Relaxed structures: TaPd3

Films of TaPd3 with (001) faces were cut to different thicknesses. Each has the bulk's composition, and bare surfaces. Indices refer to the conventional cell of the ordered crystal (Pmmn). On the hexagonal axes of the simpler crystal in which Pd and Ta aren't told apart, (001) is of the type {10-10}. The in-plane lattice was held at the bulk's, and all atoms relaxed.

TaPd3 (Pmmn), relaxed in r2SCAN+SOC:
{"group": "Pmmn", "origin": 2, "cell": {"a": 4.562, "b": 5.491, "c": 4.857}, "sites": [["Pd", "2b", 0.25, 0.75, 0.1578], ["Pd", "4e", 0.25, 0.0002, 0.6641], ["Ta", "2a", 0.25, 0.25, 0.1565]]}

The (001) surface of TaPd3 (Pmmn), 4.8 Å film, relaxed in r2SCAN:
8
Lattice="4.5629 0 0 0 5.49 0 0 0 16.2456" pbc="T T F"
Pd 2.281 1.346 6.564
Pd 2.281 4.144 6.564
Pd 0 2.745 7.127
Ta 0 0 7.523
Ta 2.281 2.745 8.723
Pd 2.281 0 9.118
Pd 0 1.399 9.682
Pd 0 4.091 9.682

The (001) surface of TaPd3 (Pmmn), 4.8 Å film, relaxed in PBEsol:
8
Lattice="4.5308 0 0 0 5.4635 0 0 0 16.2456" pbc="T T F"
Pd 2.265 1.343 6.572
Pd 2.265 4.12 6.572
Pd 0 2.732 7.145
Ta 0 0 7.505
Ta 2.265 2.732 8.741
Pd 2.265 0 9.101
Pd 0 1.388 9.673
Pd 0 4.075 9.673

The (001) surface of TaPd3 (Pmmn), 4.8 Å film, relaxed in r2SCAN+SOC:
8
Lattice="4.5623 0 0 0 5.4915 0 0 0 16.2456" pbc="T T F"
Pd 2.281 1.347 6.565
Pd 2.281 4.144 6.565
Pd 0 2.746 7.133
Ta 0 0 7.519
Ta 2.281 2.746 8.727
Pd 2.281 0 9.112
Pd 0 1.398 9.68
Pd 0 4.093 9.68

The (001) surface of TaPd3 (Pmmn), 9.7 Å film, relaxed in r2SCAN:
16
Lattice="4.5629 0 0 0 5.49 0 0 0 21.0781" pbc="T T F"
Pd 2.281 1.362 6.542
Pd 2.281 4.128 6.542
Pd 0 2.745 7.255
Ta 0 0 7.449
Ta 2.281 2.745 8.831
Pd 2.281 0 8.915
Pd 0 1.376 9.73
Pd 0 4.114 9.73
Pd 2.281 1.369 11.348
Pd 2.281 4.121 11.348
Ta 0 0 12.248
Pd 0 2.745 12.163
Ta 2.281 2.745 13.629
Pd 2.281 0 13.823
Pd 0 1.383 14.536
Pd 0 4.107 14.536

The (001) surface of TaPd3 (Pmmn), 9.7 Å film, relaxed in PBEsol:
16
Lattice="4.5308 0 0 0 5.4635 0 0 0 21.0781" pbc="T T F"
Pd 2.265 1.357 6.57
Pd 2.265 4.107 6.57
Pd 0 2.732 7.267
Ta 0 0 7.446
Ta 2.265 2.732 8.848
Pd 2.265 0 8.934
Pd 0 1.367 9.734
Pd 0 4.097 9.734
Pd 2.265 1.365 11.344
Pd 2.265 4.098 11.344
Pd 0 2.732 12.145
Ta 0 0 12.23
Ta 2.265 2.732 13.632
Pd 2.265 0 13.811
Pd 0 1.375 14.508
Pd 0 4.089 14.508

The (001) surface of TaPd3 (Pmmn), 9.7 Å film, relaxed in r2SCAN+SOC:
16
Lattice="4.5623 0 0 0 5.4915 0 0 0 21.0781" pbc="T T F"
Pd 2.281 1.363 6.545
Pd 2.281 4.129 6.545
Pd 0 2.746 7.257
Ta 0 0 7.447
Ta 2.281 2.746 8.834
Pd 2.281 0 8.915
Pd 0 1.376 9.73
Pd 0 4.116 9.73
Pd 2.281 1.37 11.348
Pd 2.281 4.121 11.348
Ta 0 0 12.244
Pd 0 2.746 12.163
Ta 2.281 2.746 13.631
Pd 2.281 0 13.821
Pd 0 1.383 14.533
Pd 0 4.108 14.533

The (001) surface of TaPd3 (Pmmn), 14.5 Å film, relaxed in r2SCAN:
24
Lattice="4.5629 0 0 0 5.49 0 0 0 25.9106" pbc="T T F"
Pd 2.281 1.36 6.525
Pd 2.281 4.13 6.525
Pd 0 2.745 7.243
Ta 0 0 7.438
Ta 2.281 2.745 8.821
Pd 2.281 0 8.898
Pd 0 1.378 9.719
Pd 0 4.112 9.719
Pd 2.281 1.376 11.321
Pd 2.281 4.114 11.321
Ta 0 0 12.198
Pd 0 2.745 12.196
Pd 2.281 0 13.714
Ta 2.281 2.745 13.712
Pd 0 1.369 14.589
Pd 0 4.121 14.589
Pd 2.281 1.367 16.191
Pd 2.281 4.123 16.191
Pd 0 2.745 17.012
Ta 0 0 17.089
Ta 2.281 2.745 18.472
Pd 2.281 0 18.667
Pd 0 1.385 19.385
Pd 0 4.105 19.385

The (001) surface of TaPd3 (Pmmn), 14.5 Å film, relaxed in PBEsol:
24
Lattice="4.5308 0 0 0 5.4635 0 0 0 25.9106" pbc="T T F"
Pd 2.265 1.355 6.566
Pd 2.265 4.109 6.566
Pd 0 2.732 7.271
Ta 0 0 7.449
Ta 2.265 2.732 8.849
Pd 2.265 0 8.93
Pd 0 1.37 9.738
Pd 0 4.093 9.738
Pd 2.265 1.371 11.333
Pd 2.265 4.092 11.333
Ta 0 0 12.195
Pd 0 2.732 12.194
Pd 2.265 0 13.717
Ta 2.265 2.732 13.716
Pd 0 1.36 14.578
Pd 0 4.103 14.578
Pd 2.265 1.362 16.173
Pd 2.265 4.102 16.173
Pd 0 2.732 16.98
Ta 0 0 17.062
Ta 2.265 2.732 18.462
Pd 2.265 0 18.64
Pd 0 1.377 19.345
Pd 0 4.087 19.345

The (001) surface of TaPd3 (Pmmn), 14.5 Å film, relaxed in r2SCAN+SOC:
24
Lattice="4.5623 0 0 0 5.4915 0 0 0 25.9106" pbc="T T F"
Pd 2.281 1.361 6.53
Pd 2.281 4.13 6.53
Pd 0 2.746 7.246
Ta 0 0 7.438
Ta 2.281 2.746 8.826
Pd 2.281 0 8.899
Pd 0 1.379 9.72
Pd 0 4.113 9.72
Pd 2.281 1.377 11.323
Pd 2.281 4.114 11.323
Ta 0 0 12.197
Pd 0 2.746 12.197
Pd 2.281 0 13.714
Ta 2.281 2.746 13.713
Pd 0 1.369 14.588
Pd 0 4.123 14.588
Pd 2.281 1.367 16.19
Pd 2.281 4.124 16.19
Pd 0 2.746 17.011
Ta 0 0 17.084
Ta 2.281 2.746 18.473
Pd 2.281 0 18.664
Pd 0 1.384 19.381
Pd 0 4.107 19.381
